Relaxed structures: ZrNb5CN5

A uniaxial stress strained ZrNb5CN5 along [001]. Positive strain is tensile. The atoms and the rest of the lattice relaxed, so that the only stress is the imposed one.

ZrNb5CN5 (P4mm), -1.6% uniaxial strain along [001], relaxed in PBEsol (VASP):
{"group": "P4mm", "cell": {"a": 3.134, "c": 13.074}, "sites": [["C", "1b", 0.5, 0.5, 0.165], ["N", "1a", 0, 0, 0.3314], ["N", "1a", 0, 0, 0.6673], ["N", "1a", 0, 0, 0.9982], ["N", "1b", 0.5, 0.5, 0.5006], ["N", "1b", 0.5, 0.5, 0.837], ["Nb", "1a", 0, 0, 0.1666], ["Nb", "1a", 0, 0, 0.8302], ["Nb", "1b", 0.5, 0.5, 0.0035], ["Nb", "1b", 0.5, 0.5, 0.3274], ["Nb", "1b", 0.5, 0.5, 0.6723], ["Zr", "1a", 0, 0, 0.5005]]}

ZrNb5CN5 (P4mm), -0.8% uniaxial strain along [001], relaxed in PBEsol (VASP):
{"group": "P4mm", "cell": {"a": 3.13, "c": 13.18}, "sites": [["C", "1b", 0.5, 0.5, 0.1649], ["N", "1a", 0, 0, 0.3315], ["N", "1a", 0, 0, 0.6667], ["N", "1a", 0, 0, 0.9979], ["N", "1b", 0.5, 0.5, 0.5005], ["N", "1b", 0.5, 0.5, 0.838], ["Nb", "1a", 0, 0, 0.1668], ["Nb", "1a", 0, 0, 0.8292], ["Nb", "1b", 0.5, 0.5, 0.0046], ["Nb", "1b", 0.5, 0.5, 0.3264], ["Nb", "1b", 0.5, 0.5, 0.6732], ["Zr", "1a", 0, 0, 0.5004]]}

ZrNb5CN5 (P4mm), +0.8% uniaxial strain along [001], relaxed in PBEsol (VASP):
{"group": "P4mm", "cell": {"a": 3.121, "c": 13.393}, "sites": [["C", "1b", 0.5, 0.5, 0.1653], ["N", "1a", 0, 0, 0.3307], ["N", "1a", 0, 0, 0.6656], ["N", "1a", 0, 0, 0.9975], ["N", "1b", 0.5, 0.5, 0.501], ["N", "1b", 0.5, 0.5, 0.8393], ["Nb", "1a", 0, 0, 0.1666], ["Nb", "1a", 0, 0, 0.8277], ["Nb", "1b", 0.5, 0.5, 0.0065], ["Nb", "1b", 0.5, 0.5, 0.3253], ["Nb", "1b", 0.5, 0.5, 0.6749], ["Zr", "1a", 0, 0, 0.4995]]}

ZrNb5CN5 (P4mm), +1.6% uniaxial strain along [001], relaxed in PBEsol (VASP):
{"group": "P4mm", "cell": {"a": 3.109, "c": 13.499}, "sites": [["C", "1b", 0.5, 0.5, 0.1684], ["N", "1a", 0, 0, 0.3273], ["N", "1a", 0, 0, 0.6641], ["N", "1a", 0, 0, 0.9964], ["N", "1b", 0.5, 0.5, 0.5043], ["N", "1b", 0.5, 0.5, 0.8402], ["Nb", "1a", 0, 0, 0.1636], ["Nb", "1a", 0, 0, 0.8263], ["Nb", "1b", 0.5, 0.5, 0.0078], ["Nb", "1b", 0.5, 0.5, 0.3295], ["Nb", "1b", 0.5, 0.5, 0.6761], ["Zr", "1a", 0, 0, 0.496]]}

ZrNb5CN5 (P4mm), +1.6% uniaxial strain along [001], other dimensions held, relaxed in PBEsol (VASP):
{"group": "P4mm", "cell": {"a": 3.126, "c": 13.499}, "sites": [["C", "1b", 0.5, 0.5, 0.1658], ["N", "1a", 0, 0, 0.3299], ["N", "1a", 0, 0, 0.6652], ["N", "1a", 0, 0, 0.9975], ["N", "1b", 0.5, 0.5, 0.5015], ["N", "1b", 0.5, 0.5, 0.8397], ["Nb", "1a", 0, 0, 0.1663], ["Nb", "1a", 0, 0, 0.8272], ["Nb", "1b", 0.5, 0.5, 0.0073], ["Nb", "1b", 0.5, 0.5, 0.3253], ["Nb", "1b", 0.5, 0.5, 0.6757], ["Zr", "1a", 0, 0, 0.4987]]}
